Crystal record: Sr2ScAgTe4 (P2/m)

This crystal was derived from Ca2ScAgTe4 (P2/m) by replacing Ca by Sr.

How was it computed?
We optimised the atoms and lattice with plane-wave HSE06 in VASP, keeping the symmetry. We then ran G0W0@r2SCAN (VASP) on the result. For comparison we relaxed it with r2SCAN (VASP).

Computing times, on virtual CPUs of a shared Intel Xeon server
Method | k-points | One run
HSE06 (VASP) | 2×3×2 | 5.1 min on 6 CPUs
r2SCAN (VASP) | 4×6×4 | 3.7 min on 2 CPUs
MN15-L (VASP) | 4×6×4 | 14 min on 4 CPUs
PBE0 (VASP) | 2×3×2 | 3.6 min on 6 CPUs
G0W0@r2SCAN (VASP) | 2×3×2 | 78 min on 16 CPUs
evGW0@r2SCAN (VASP) | 2×3×2 | 79 min on 16 CPUs
One run is the wall time to compute the 8-atom cell from scratch, at fixed geometry with those k-points, plus any analysis of its bands, orbitals and charges, which differs between methods. Semilocal runs correct the energies, forces and stresses of HSE06 (VASP) for a coarse k-mesh, and a single run's time leaves them out.

A machine-learned potential finds that this structure, once disturbed, distorts and gains at least 11 meV per atom. The G0W0@r2SCAN gap is rough, as its basis and k-mesh aren't fully converged. Spin-orbit coupling is left out of the properties listed below, though the crystal holds Te. The HSE06 k-mesh is coarse, which can put its gap about 0.1 eV off.

Where are the atoms?
The crystal is monoclinic (P2/m). Its primitive cell in fractional coordinates:
a, b, c = 7.692, 4.468, 7.836 Å; α, β, γ = 90°, 109.68°, 90°
Sr 0.5 0.5 0
Sr 0.5 0 0.5
Sc 0 0.5 0.5
Ag 0 0 0
Te 0.2201 0 0.7292
Te 0.7799 0 0.2708
Te 0.2154 0.5 0.2495
Te 0.7846 0.5 0.7505

What does the calculation predict?
Band gap (eV): HSE06 gives 0.96, G0W0@r2SCAN gives 1.33, r2SCAN gives 0.43
Formation energy (eV/atom): HSE06 gives −1.363, r2SCAN gives −1.385
Volume per atom (Å³): HSE06 gives 31.70, r2SCAN gives 31.88
Bulk modulus (GPa): HSE06 gives 43, r2SCAN gives 44

In HSE06 the gap is indirect; the valence edge is mainly Te p; the conduction edge is mainly Sc d. The self-consistent evGW0@r2SCAN in the program VASP gives a band gap of 1.56 eV. PBEsol in the program VASP disagrees on the band gap, giving 0.00 eV.

What is known of its stability?
At 0 K, PBEsol in the program VASP finds a vibration that is very soft or unstable.